Magnetic moments of Eu2NiHg10 (I4/mmm)

The starting structure is that of Ce2NiGa10 (I4/mmm), with Ce replaced by Eu, and Ga replaced by Hg.

Method
VASP relaxed the atoms and the lattice in PBE+U, with PBE PAW potentials (Ni_pv, Eu, Hg), a 520 eV cutoff, Gaussian smearing of 0.1 eV, U = 6 eV on Eu f and 6×6×6 k-points along the computed cell's own vectors. The spins are collinear and spin–orbit coupling is left out, so no moment has an orbital part. An atom's moment is the part within a sphere round it, so the atoms' moments needn't add up to the cell's. In a test, a search of spin orders like the one below ended with antiparallel spins for three in four known antiferromagnets, and with parallel ones for seven in eight ferromagnets.

Computing times, on virtual CPUs of a shared Intel Xeon server
Method | k-points | Work | Runs | Total CPU time
PBE+U (VASP) | 6×6×6 | 1 cell of 13 atoms, relaxed | 6 | 55 h
A total includes any relaxation, mostly from another method's geometry, and further runs for band edges, spin states, other properties or references, whose cells and meshes can differ.

A machine-learned potential finds that the relaxed structure, once disturbed, distorts and gains about 34 meV per atom or more. The PBE+U formation energy is against the pure elements, each relaxed by the same method, and has no fitted corrections. In a test on known compounds, such values lay typically 0.05 eV per atom from measured enthalpies, and over 0.18 in one case of ten. It doesn't show whether the crystal is stable against other compounds.

Structure
The crystal is tetragonal, I4/mmm (No. 139), with a = 4.552 Å, c = 33.322 Å. These and the sites are of the conventional cell, and the computed one has 13 atoms.

Element | Site | Position | Spin moment in PBE+U (μB)
Ni | 2b | 0, 0, 1/2 | 0.00
Eu | 4e | 0, 0, 0.3548 | 6.76
Hg | 4e | 0, 0, 0.1908 | 0.00
Hg | 4d | 0, 1/2, 1/4 | 0.00
Hg | 8g | 0, 1/2, 0.0453 | 0.00
Hg | 4e | 0, 0, 0.1047 | 0.00

Results
Property | Method and value
Net spin moment of the 13-atom cell | PBE+U gives 14.50 μB
Formation energy | PBE+U gives −0.145 eV/atom
Volume | PBE+U gives 26.55 Å³ per atom

In PBE+U the state given has parallel spins, and no gap or one of under 0.1 eV. Its spins started with sizes of 1.5 μB on Ni and 7 μB on Eu. The crystal was first relaxed from a start with the spin of Eu opposed to those of the 3d metals, and two other patterns of signs were then tried at that geometry. The first state is the one given. The nearest other had antiparallel spins that cancel, and lay within 1 meV per atom of Eu of it, above or below. So small a difference leaves the true order open. The relaxation kept the symmetry of the atoms and their starting spins. Any distortions of under 0.02 Å were then averaged out.